Trigonal Li4Cl3Br from first principles

The starting structure is that of LiCl (Fm-3m), with 1/4 of the Cl replaced by Br in one ordered arrangement.

We optimised the atoms and lattice with plane-wave PBE in VASP, keeping the symmetry. We then ran the hybrid HSE06 (VASP) and r2SCAN+D3(BJ) (VASP) on the result. For comparison we relaxed it with the machine-learned potential PET-OMat-S.

Computing times, on virtual CPUs of a shared server
Method | k-points | One run
PBE (VASP) | 8×8×8 | 2.4 min on 1 CPU
r2SCAN+D3(BJ) (VASP) | 8×8×8 | 7.3 min on 1 CPU
HSE06 (VASP) | 4×4×4 | 4 min on 2 CPUs
PET-OMat-S | n/a | under 1 s on 1 CPU
One run is the wall time to compute the 8-atom cell from scratch, at fixed geometry with those k-points, plus any analysis of its bands, orbitals and charges, which differs between methods.

The formation energy's elemental references include the Br2 molecule.

Property | Method and value
Band gap (eV) | PBE gives 5.07, HSE06 gives 6.32, r2SCAN+D3(BJ) gives 5.90
Formation energy (eV/atom) | PBE gives −1.779, PET-OMat-S gives −1.879
Volume per atom (Å³) | PBE gives 17.99, PET-OMat-S gives 17.98
Mean static permittivity | PBE gives 16.6
Bulk modulus (GPa) | PBE gives 30, PET-OMat-S gives 29
Harmonic-mean electron mass (m_e) | PBE gives 0.450
Harmonic-mean hole mass (m_e) | PBE gives 0.89
Mean electronic permittivity | PBE gives 3.08
Shear modulus (GPa) | PBE gives 19, PET-OMat-S gives 19
Debye temperature from elasticity (K) | PBE gives 349, PET-OMat-S gives 347

In PBE the gap is direct; the valence edge is mainly Br p; the conduction edge is mainly Cl s and Li s.

At 0 K, PBE finds no imaginary vibration at the zone centre.

data_Li4Cl3Br
_symmetry_space_group_name_H-M 'R-3m'
_symmetry_Int_Tables_number 166
_cell_length_a 3.707
_cell_length_b 3.707
_cell_length_c 36.274
_cell_angle_alpha 90
_cell_angle_beta 90
_cell_angle_gamma 120
loop_
_atom_site_label
_atom_site_fract_x
_atom_site_fract_y
_atom_site_fract_z
Li1 0 0 0.1261
Li2 0 0 0.3784
Cl1 0 0 0.2478
Cl2 0 0 0.5
Br1 0 0 0